Relaxed structures: Al2B3N5

Biaxial strain was applied to Al2B3N5 in the (001) plane. Positive strain is tensile. Indices refer to the conventional cell of the ordered crystal (C2). On the cubic axes of the simpler crystal in which B and Al aren't told apart, (001) is of the type {210}. The atoms and the rest of the lattice relaxed, so that the only stress is the imposed one.

Al2B3N5 (C2), -3% biaxial strain in the (001) plane, relaxed in PBEsol (VASP):
{"group": "C2", "cell": {"a": 8.334, "b": 3.838, "c": 6.015, "beta": 131.38}, "sites": [["Al", "4c", 0.2019, 0.6952, 0.1116], ["B", "2b", 0, 0.69, 0.5], ["B", "4c", 0.1079, 0.2029, 0.3114], ["N", "2a", 0, 0.0216, 0], ["N", "4c", 0.0677, 0.4526, 0.7605], ["N", "4c", 0.1854, 0.9186, 0.565]]}

Al2B3N5 (C2), -1.5% biaxial strain in the (001) plane, relaxed in PBEsol (VASP):
{"group": "C2", "cell": {"a": 8.462, "b": 3.897, "c": 6.043, "beta": 132.27}, "sites": [["Al", "4c", 0.2021, 0.6984, 0.1115], ["B", "2b", 0, 0.6893, 0.5], ["B", "4c", 0.1075, 0.2028, 0.3104], ["N", "2a", 0, 0.0201, 0], ["N", "4c", 0.0677, 0.4511, 0.7612], ["N", "4c", 0.186, 0.918, 0.5661]]}

Al2B3N5 (C2), +1.5% biaxial strain in the (001) plane, relaxed in PBEsol (VASP):
{"group": "C2", "cell": {"a": 8.72, "b": 4.016, "c": 6.117, "beta": 134.09}, "sites": [["Al", "4c", 0.2025, 0.7034, 0.1113], ["B", "2b", 0, 0.687, 0.5], ["B", "4c", 0.107, 0.2028, 0.3087], ["N", "2a", 0, 0.018, 0], ["N", "4c", 0.0681, 0.4488, 0.7625], ["N", "4c", 0.1875, 0.9176, 0.5681]]}

Al2B3N5 (C2), +3% biaxial strain in the (001) plane, relaxed in PBEsol (VASP):
{"group": "C2", "cell": {"a": 8.714, "b": 4.075, "c": 6.16, "beta": 134.1}, "sites": [["Al", "4c", 0.2026, 0.2948, 0.294], ["B", "2b", 0, 0.3148, 0.5], ["B", "4c", 0.1069, 0.7972, 0.9059], ["N", "2a", 0, 0.9826, 0], ["N", "4c", 0.0685, 0.5521, 0.3739], ["N", "4c", 0.1884, 0.0822, 0.8078]]}

Al2B3N5 (C2), +3% biaxial strain in the (001) plane, other dimensions held, relaxed in PBEsol (VASP):
{"group": "C2", "cell": {"a": 8.849, "b": 4.075, "c": 6.162, "beta": 134.0}, "sites": [["Al", "4c", 0.2025, 0.7047, 0.1112], ["B", "2b", 0, 0.6849, 0.5], ["B", "4c", 0.1067, 0.2029, 0.3079], ["N", "2a", 0, 0.0173, 0], ["N", "4c", 0.0683, 0.4485, 0.7627], ["N", "4c", 0.1882, 0.9178, 0.5692]]}
